Relaxed structures: InGaSb2

Biaxial strain was applied to InGaSb2 in the (10-10) plane. Positive strain is tensile. The atoms and the rest of the lattice relaxed, so that the only stress is the imposed one.

InGaSb2 (P3m1), -1.2% biaxial strain in the (10-10) plane, relaxed in PBEsol (VASP):
{"group": "Cm", "cell": {"a": 7.776, "b": 4.399, "c": 7.266, "beta": 90.02}, "sites": [["Ga", "2a", 0.1659, 0.5, 0.9983], ["In", "2a", 0.0003, 0, 0.5025], ["Sb", "2a", 0.1697, 0.5, 0.3613], ["Sb", "2a", 0.4974, 0.5, 0.8878]]}

InGaSb2 (P3m1), -2.4% biaxial strain in the (10-10) plane, relaxed in PBEsol (VASP):
{"group": "Cm", "cell": {"a": 7.859, "b": 4.346, "c": 7.178, "beta": 90.05}, "sites": [["Ga", "2a", 0.1651, 0.5, 0.9968], ["In", "2a", 0.0008, 0, 0.5019], ["Sb", "2a", 0.1734, 0.5, 0.3619], ["Sb", "2a", 0.494, 0.5, 0.8891]]}

InGaSb2 (P3m1), -3.6% biaxial strain in the (10-10) plane, relaxed in PBEsol (VASP):
{"group": "Cm", "cell": {"a": 7.94, "b": 4.292, "c": 7.09, "beta": 90.12}, "sites": [["Ga", "2a", 0.1628, 0.5, 0.9952], ["In", "2a", 0.0028, 0, 0.5013], ["Sb", "2a", 0.1783, 0.5, 0.3626], ["Sb", "2a", 0.4895, 0.5, 0.8907]]}

InGaSb2 (P3m1), -3.6% biaxial strain in the (10-10) plane, other dimensions held, relaxed in PBEsol (VASP):
{"group": "Cm", "cell": {"a": 7.712, "b": 4.292, "c": 7.09, "beta": 90.0}, "sites": [["Ga", "2a", 0.1629, 0.5, 0.0035], ["In", "2a", 0.0031, 0, 0.4972], ["Sb", "2a", 0.1751, 0.5, 0.6388], ["Sb", "2a", 0.4923, 0.5, 0.1107]]}
